Relaxed structures: MgHfTa2O8

One point defect at a time was put into MgHfTa2O8: Ta vacancy (site 1 of 2); Mg-on-Ta antisite (site 1 of 2). The perfect cell has 24 atoms. Its lattice was held, and the atoms relaxed.

A neutral Ta vacancy (site 1 of 2) in MgHfTa2O8 (C2), 24-atom cell, spin-polarized, relaxed in PBE (Quantum ESPRESSO):
23
Lattice="-0.122 -5.3985 -3.6871 -0.122 5.3985 -3.6871 6.805 0 -0.0314" pbc="T T T"
O 3.007 2.339 -5.778
Ta 1.6 1.101 -5.639
Hf 4.875 1.356 -5.563
O 6.501 -0.385 -5.467
O 0.029 2.198 -5.382
O 3.205 -0.165 -5.288
O 5.148 2.985 -4.185
O 1.366 -2.331 -3.994
O 1.498 0.437 -3.775
O 1.478 -5.019 -3.691
O 5.083 -5.019 -3.715
Mg 3.281 -1.59 -3.703
Ta -0.122 -1.212 -3.687
Mg -0.122 4.285 -3.687
O 5.063 0.437 -3.631
O 5.195 -2.331 -3.411
O 1.413 2.985 -3.221
O 3.356 -0.165 -2.118
O 6.532 2.198 -2.023
O 0.06 -0.385 -1.939
Ta 4.961 1.101 -1.767
Hf 1.686 1.356 -1.843
O 3.554 2.339 -1.627

A neutral Mg-on-Ta antisite (site 1 of 2) in MgHfTa2O8 (C2), 24-atom cell, spin-polarized, relaxed in PBE (Quantum ESPRESSO):
24
Lattice="-0.122 -5.3985 -3.6871 -0.122 5.3985 -3.6871 6.805 0 -0.0314" pbc="T T T"
O 3.01 2.312 -5.803
O 6.591 -0.402 -5.572
Ta 1.673 1.007 -5.605
Hf 4.957 1.419 -5.561
O 3.221 -0.264 -5.382
O 0.124 2.2 -5.366
O 1.328 -2.258 -4.056
O 4.839 3.075 -4.104
O 1.618 -5.002 -3.718
O 4.943 -5.002 -3.688
Mg 3.281 -1.555 -3.703
Ta -0.122 -1.092 -3.687
O 1.376 0.509 -3.697
O 5.185 0.509 -3.708
Mg -0.122 3.935 -3.687
Mg 3.281 4.319 -3.703
O 5.233 -2.258 -3.35
O 1.722 3.075 -3.302
O 3.341 -0.264 -2.024
O 6.437 2.2 -2.039
O -0.03 -0.402 -1.834
Ta 4.889 1.007 -1.8
Hf 1.605 1.419 -1.844
O 3.551 2.312 -1.602
